Relaxed structures: SiO2

Films of SiO2 with (001) faces were cut to different thicknesses. Each has the bulk's composition, and bare surfaces. The in-plane lattice was held at the bulk's, and all atoms relaxed.

The (001) surface of SiO2 (P41212), 5.3 Å film, relaxed in PBEsol (VASP):
9
Lattice="5.0351 0 0 0 5.0351 0 0 0 17.4964" pbc="T T F"
O 3.35 1.435 6.811
Si 1.968 1.664 7.42
O 1.23 3.096 7.531
O 1.047 0.605 8.195
Si 0.905 4.131 8.748
O 4.43 3.988 9.301
O 1.939 3.805 9.965
Si 3.372 3.067 10.076
O 3.6 1.685 10.685
